Relaxed structures: TaNbSe2S2I4

A uniaxial stress strained a sheet of TaNbSe2S2I4 in its plane, at right angles to a shortest lattice vector. Positive strain is tensile. The atoms and the rest of the lattice relaxed, so that the only stress is the imposed one.

A sheet of TaNbSe2S2I4, +0.75% uniaxial strain in its plane, at right angles to a shortest lattice vector, relaxed in PBEsol (GPAW):
10
Lattice="-6.1031 3.6334 0 0.0141 -6.8469 0 0 0 17.3519" pbc="T T F"
Se -5.95 3.541 6.494
I -0.687 -3.671 7.036
I -3.166 -0.872 7.048
S -4.516 2.679 7.881
Ta -5.348 -1.988 8.676
Nb -0.744 -1.23 8.676
S -1.569 -5.886 9.471
I -2.937 -2.334 10.311
I -5.388 0.45 10.308
Se -0.154 0.091 10.858

A sheet of TaNbSe2S2I4, +1.5% uniaxial strain in its plane, at right angles to a shortest lattice vector, relaxed in PBEsol (GPAW):
10
Lattice="-6.1546 3.6386 0 0.0256 -6.8375 0 0 0 17.3519" pbc="T T F"
Se -6.005 3.547 6.495
I -0.677 -3.667 7.035
I -3.184 -0.869 7.052
S -4.572 2.679 7.88
Ta -5.383 -1.976 8.676
Nb -0.749 -1.228 8.676
S -1.554 -5.872 9.472
I -2.961 -2.323 10.308
I -5.435 0.461 10.309
Se -0.151 0.089 10.857

A sheet of TaNbSe2S2I4, +3% uniaxial strain in its plane, at right angles to a shortest lattice vector, relaxed in PBEsol (GPAW):
10
Lattice="-6.2575 3.6497 0 0.0483 -6.8196 0 0 0 17.3519" pbc="T T F"
Se -6.114 3.561 6.496
I -0.658 -3.66 7.033
I -3.218 -0.862 7.059
S -4.684 2.681 7.878
Ta -5.454 -1.951 8.675
Nb -0.759 -1.224 8.677
S -1.523 -5.845 9.474
I -3.009 -2.301 10.302
I -5.53 0.483 10.31
Se -0.097 -6.733 10.856

A sheet of TaNbSe2S2I4, +3% uniaxial strain in its plane, at right angles to a shortest lattice vector, other dimensions held, relaxed in PBEsol (GPAW):
10
Lattice="-6.2331 3.6285 0 0.0025 -6.8566 0 0 0 17.3519" pbc="T T F"
Se -6.093 3.543 6.499
I -0.679 -3.674 7.038
I -3.231 -0.894 7.064
S -4.662 2.661 7.88
Ta -5.471 -2.004 8.675
Nb -0.763 -1.229 8.677
S -1.565 -5.882 9.472
I -3.018 -2.329 10.296
I -5.532 0.44 10.306
Se -0.138 -6.772 10.852
